Relaxed structures: MgSiN2

In MgSiN2, one Si atom in 8 was replaced by Ru or Ir. All runs used one cell of 32 atoms, in which the atoms and the lattice relaxed.

Ru substituting for Si in MgSiN2 (Pna21), 1 in 8, relaxed in HSE06:
32
Lattice="-5.3303 0.0083 -4.9993 5.3458 -0.0023 -5.0156 0.0142 -6.4794 -5.0035" pbc="T T T"
N 0.619 -5.456 -12.868
Si -0.357 -4.06 -12.415
N 2.445 -5.88 -10.72
N -2.973 -5.849 -10.721
N -0.231 -3.855 -10.683
Mg 0.499 -5.667 -10.03
Mg -2.165 -4.072 -10.014
Mg 3.134 -4.056 -9.991
Si 0.394 -2.424 -9.928
N 0.275 -2.629 -8.184
N 0.606 -5.473 -7.933
N -2.075 -4.255 -7.905
N 3.284 -4.286 -7.885
Mg 2.265 -2.459 -7.563
Mg -0.467 -0.774 -7.559
Si 2.29 -5.676 -7.456
Si -0.373 -4.082 -7.48
Mg -3.112 -2.444 -7.477
Si -3.027 -5.66 -7.434
N -0.312 -3.972 -5.737
N 2.291 -2.256 -5.465
N -0.686 -0.866 -5.468
N -3.251 -2.234 -5.341
N 4.806 -0.987 -5.344
Mg 0.472 -5.678 -4.95
Ru 0.424 -2.359 -5.01
Si -2.348 -0.775 -4.94
Si 3.107 -0.802 -4.942
N -2.418 -0.597 -3.208
N 2.906 -0.626 -3.219
N 0.247 -2.603 -3.074
Mg -0.468 -0.771 -2.465

Ru substituting for Si in MgSiN2 (Pna21), 1 in 8, relaxed in PBEsol:
32
Lattice="-5.3388 0.008 -5.0082 5.3591 -0.0016 -5.0298 0.016 -6.4983 -5.0149" pbc="T T T"
N 0.621 -5.479 -12.897
Si -0.357 -4.077 -12.445
N -2.976 -5.864 -10.741
N 2.458 -5.89 -10.741
N -0.228 -3.869 -10.708
Mg 0.506 -5.687 -10.052
Mg -2.168 -4.086 -10.033
Mg 3.149 -4.059 -10.015
Si 0.4 -2.43 -9.956
N 0.28 -2.634 -8.206
N 0.605 -5.491 -7.952
N -2.08 -4.265 -7.921
N 3.288 -4.299 -7.909
Mg 2.272 -2.469 -7.578
Mg -0.46 -0.784 -7.568
Si 2.296 -5.694 -7.474
Si -0.371 -4.09 -7.498
Mg -3.119 -2.452 -7.499
Si -3.032 -5.678 -7.447
N -0.304 -3.975 -5.747
N 2.308 -2.264 -5.481
N -0.686 -0.87 -5.477
N -3.253 -2.244 -5.359
N 4.823 -0.985 -5.365
Mg 0.472 -5.691 -4.959
Ru 0.44 -2.355 -5.021
Si 3.121 -0.801 -4.953
Si -2.355 -0.779 -4.948
N -2.424 -0.603 -3.21
N 2.916 -0.631 -3.224
N 0.242 -2.613 -3.085
Mg -0.467 -0.774 -2.477

Ru substituting for Si in MgSiN2 (Pna21), 1 in 8, relaxed in r2SCAN:
32
Lattice="-5.3376 0.0084 -5.004 5.3556 -0.002 -5.023 0.0153 -6.4841 -5.0093" pbc="T T T"
N 0.622 -5.461 -12.883
Si -0.357 -4.065 -12.426
N -2.98 -5.853 -10.733
N 2.452 -5.883 -10.732
N -0.23 -3.859 -10.693
Mg 0.504 -5.673 -10.044
Mg -2.166 -4.078 -10.027
Mg 3.143 -4.057 -10.003
Si 0.398 -2.426 -9.939
N 0.278 -2.63 -8.192
N 0.607 -5.477 -7.946
N -2.078 -4.258 -7.915
N 3.29 -4.29 -7.896
Mg 2.27 -2.461 -7.573
Mg -0.466 -0.777 -7.567
Si 2.294 -5.681 -7.466
Si -0.373 -4.084 -7.49
Mg -3.117 -2.445 -7.488
Si -3.031 -5.665 -7.441
N -0.315 -3.98 -5.746
N 2.312 -2.26 -5.477
N -0.693 -0.857 -5.478
N 4.818 -0.985 -5.351
N -3.255 -2.237 -5.347
Mg 0.474 -5.68 -4.954
Ru 0.433 -2.357 -5.015
Si -2.354 -0.775 -4.944
Si 3.117 -0.8 -4.948
N -2.422 -0.597 -3.211
N 2.912 -0.627 -3.224
N 0.246 -2.604 -3.066
Mg -0.47 -0.769 -2.47

Ir substituting for Si in MgSiN2 (Pna21), 1 in 8, spin-polarized, relaxed in HSE06:
32
Lattice="-5.2995 0.0205 -4.9865 5.4017 -0.0325 -5.0956 0.083 -6.4501 -5.0486" pbc="T T T"
N 0.737 -5.429 -12.963
Si -0.271 -4.064 -12.484
N 2.576 -5.874 -10.83
N -2.861 -5.843 -10.81
N -0.136 -3.867 -10.76
Mg 0.628 -5.657 -10.1
Mg -2.05 -4.09 -10.063
Mg 3.32 -4.04 -10.118
Si 0.482 -2.428 -10.012
N 0.349 -2.615 -8.28
N 0.685 -5.453 -8.015
N 3.369 -4.32 -8.014
N -1.998 -4.223 -7.934
Mg 2.343 -2.497 -7.689
Si 2.369 -5.688 -7.561
Mg -0.41 -0.81 -7.558
Si -2.964 -5.619 -7.462
Si -0.274 -4.048 -7.543
Mg -3.086 -2.442 -7.463
N -0.171 -3.918 -5.813
N 2.422 -2.31 -5.62
N 4.878 -0.987 -5.424
N -0.664 -0.885 -5.429
N -3.215 -2.238 -5.345
Mg 0.57 -5.635 -4.991
Si 3.185 -0.828 -5.027
Ir 0.61 -2.314 -4.948
Si -2.32 -0.778 -4.94
N 2.914 -0.679 -3.299
N -2.441 -0.575 -3.214
N 0.167 -2.539 -3.04
Mg -0.501 -0.718 -2.457

Ir substituting for Si in MgSiN2 (Pna21), 1 in 8, spin-polarized, relaxed in PBEsol:
32
Lattice="-5.2982 0.019 -4.9953 5.4121 -0.0377 -5.1171 0.091 -6.4719 -5.0681" pbc="T T T"
N 0.746 -5.458 -13.003
Si -0.261 -4.087 -12.524
N 2.598 -5.89 -10.866
N -2.848 -5.865 -10.845
N -0.127 -3.891 -10.792
Mg 3.348 -4.049 -10.16
Mg 0.648 -5.686 -10.131
Mg -2.045 -4.112 -10.087
Si 0.494 -2.441 -10.051
N 0.359 -2.623 -8.313
N 3.376 -4.338 -8.054
N 0.692 -5.476 -8.049
N -1.993 -4.237 -7.957
Mg 2.354 -2.516 -7.716
Si 2.38 -5.712 -7.594
Si -0.262 -4.062 -7.574
Mg -0.394 -0.828 -7.562
Si -2.959 -5.639 -7.482
Mg -3.087 -2.455 -7.494
N -0.142 -3.926 -5.837
N 2.435 -2.323 -5.647
N 4.892 -0.991 -5.456
N -3.208 -2.252 -5.368
N -0.653 -0.891 -5.428
Mg 0.579 -5.653 -5.004
Ir 0.633 -2.32 -4.954
Si -2.319 -0.785 -4.95
Si 3.194 -0.832 -5.044
N 2.925 -0.688 -3.309
N -2.451 -0.582 -3.218
N 0.153 -2.542 -3.048
Mg -0.502 -0.714 -2.469

Ir substituting for Si in MgSiN2 (Pna21), 1 in 8, spin-polarized, relaxed in r2SCAN:
32
Lattice="-5.3062 0.0194 -4.9893 5.4135 -0.0299 -5.1037 0.0833 -6.4538 -5.0531" pbc="T T T"
N 0.741 -5.433 -12.973
Si -0.269 -4.067 -12.494
N 2.587 -5.872 -10.841
N -2.866 -5.845 -10.819
N -0.133 -3.87 -10.767
Mg 0.635 -5.665 -10.113
Mg -2.049 -4.093 -10.073
Mg 3.33 -4.037 -10.129
Si 0.487 -2.429 -10.021
N 0.354 -2.616 -8.287
N 0.687 -5.456 -8.026
N 3.376 -4.322 -8.023
N -2 -4.225 -7.943
Mg 2.351 -2.497 -7.701
Si 2.373 -5.69 -7.569
Si -0.274 -4.049 -7.553
Mg -0.407 -0.813 -7.562
Si -2.968 -5.623 -7.467
Mg -3.096 -2.445 -7.476
N -0.176 -3.923 -5.819
N 2.447 -2.308 -5.635
N 4.893 -0.981 -5.431
N -0.669 -0.878 -5.436
N -3.22 -2.241 -5.35
Mg 0.573 -5.635 -4.991
Ir 0.626 -2.315 -4.956
Si 3.197 -0.824 -5.034
Si -2.326 -0.779 -4.944
N 2.922 -0.679 -3.303
N -2.446 -0.576 -3.216
N 0.162 -2.541 -3.033
Mg -0.503 -0.717 -2.462
